Relaxed structures: Zr3PdSi3

In Zr3PdSi3, every Zr atom was replaced by Hf or Ta. Each began in the structure of Zr3PdSi3, and the atoms and the lattice relaxed within its symmetry.

Hf3PdSi3 (C2/m), relaxed in PBEsol (VASP):
{"group": "C2/m", "cell": {"a": 9.987, "b": 3.851, "c": 12.725, "beta": 109.9}, "sites": [["Hf", "4i", 0.012, 0, 0.3709], ["Hf", "4i", 0.1104, 0, 0.9226], ["Hf", "4i", 0.2443, 0, 0.2228], ["Pd", "4i", 0.2346, 0.5, 0.4], ["Si", "4i", 0.0246, 0.5, 0.2283], ["Si", "4i", 0.1143, 0.5, 0.0748], ["Si", "4i", 0.1221, 0.5, 0.5459]]}

Ta3PdSi3 (C2/m), relaxed in PBEsol (VASP):
{"group": "C2/m", "cell": {"a": 9.955, "b": 3.661, "c": 12.394, "beta": 110.96}, "sites": [["Pd", "4i", 0.2248, 0.5, 0.3945], ["Si", "4i", 0.0213, 0.5, 0.2247], ["Si", "4i", 0.1192, 0.5, 0.0746], ["Si", "4i", 0.1233, 0.5, 0.5433], ["Ta", "4i", 0.0055, 0, 0.6329], ["Ta", "4i", 0.1124, 0, 0.925], ["Ta", "4i", 0.2496, 0, 0.2184]]}

Ta3PdSi3 (C2/m), held on the lattice of Zr3PdSi3, relaxed in r2SCAN (VASP):
{"group": "C2/m", "cell": {"a": 10.171, "b": 3.905, "c": 12.967, "beta": 110.08}, "sites": [["Pd", "4i", 0.2244, 0.5, 0.3929], ["Si", "4i", 0.0225, 0.5, 0.2266], ["Si", "4i", 0.1233, 0.5, 0.0758], ["Si", "4i", 0.1258, 0.5, 0.5446], ["Ta", "4i", 0.0035, 0, 0.6316], ["Ta", "4i", 0.1058, 0, 0.9224], ["Ta", "4i", 0.2471, 0.5, 0.7807]]}

Ta3PdSi3 (C2/m), held on the lattice of Zr3PdSi3, relaxed in PBEsol (VASP):
{"group": "C2/m", "cell": {"a": 10.1, "b": 3.88, "c": 12.881, "beta": 110.0}, "sites": [["Pd", "4i", 0.2246, 0.5, 0.3918], ["Si", "4i", 0.0204, 0.5, 0.2265], ["Si", "4i", 0.1228, 0.5, 0.0752], ["Si", "4i", 0.1269, 0.5, 0.5449], ["Ta", "4i", 0.0019, 0, 0.63], ["Ta", "4i", 0.107, 0, 0.9226], ["Ta", "4i", 0.2493, 0, 0.2184]]}
